RhCo3Ag2 (Amm2)

This crystal was derived from RhCo3Cu2 (Amm2; itself made from Co by substitution) by replacing Cu by Ag.

The geometry is from r2SCAN (VASP, 500 eV cutoff) under symmetry constraints. Values from PBEsol (VASP) and the machine-learned potential MACE-MPA-0 follow a separate relaxation.

Computing times, on virtual CPUs of a shared Intel Xeon server
Method | k-points | One run
r2SCAN (VASP) | 9×10×10 | 7.1 min on 16 CPUs
PBEsol (VASP) | 9×10×10 | 2.5 min on 8 CPUs
MACE-MPA-0 | n/a | under 1 s on 1 CPU
One run is the wall time to compute the 6-atom cell from scratch, at fixed geometry with those k-points, plus any analysis of its bands, orbitals and charges, which differs between methods.

A machine-learned potential finds that this structure, once disturbed, distorts and gains at least 73 meV per atom. r2SCAN tends to overstate a metal's moments. The density of states is a broadened average over interpolated bands, and can be 20% or more from the value at the Fermi level itself. The spins were started parallel, and another order may lie lower.

data_RhCo3Ag2
_symmetry_space_group_name_H-M 'Amm2'
_symmetry_Int_Tables_number 38
_cell_length_a 4.392
_cell_length_b 7.963
_cell_length_c 4.715
_cell_angle_alpha 90
_cell_angle_beta 90
_cell_angle_gamma 90
loop_
_atom_site_label
_atom_site_fract_x
_atom_site_fract_y
_atom_site_fract_z
Co1 0 0.1544 0.1701
Co2 0.5 0 0.3334
Ag1 0.5 0.3305 0.341
Rh1 0 0 0.6443

Formation energy (eV/atom): r2SCAN gives 0.309, PBEsol gives 0.361, MACE-MPA-0 gives 0.345
Spin moment per atom (μB): r2SCAN gives 1.12, PBEsol gives 0.98
Volume per atom (Å³): r2SCAN gives 13.74, PBEsol gives 13.12, MACE-MPA-0 gives 13.91
Bulk modulus (GPa): MACE-MPA-0 gives 151
Density of states at E_F (states/eV per atom): r2SCAN gives 0.63, PBEsol gives 1.10

It has no band gap in r2SCAN, and the states at the Fermi level are mainly Co d and Rh d.

At 0 K, MACE-MPA-0 finds no imaginary vibration in a supercell of 48 atoms. In r2SCAN it is unstable against its elements.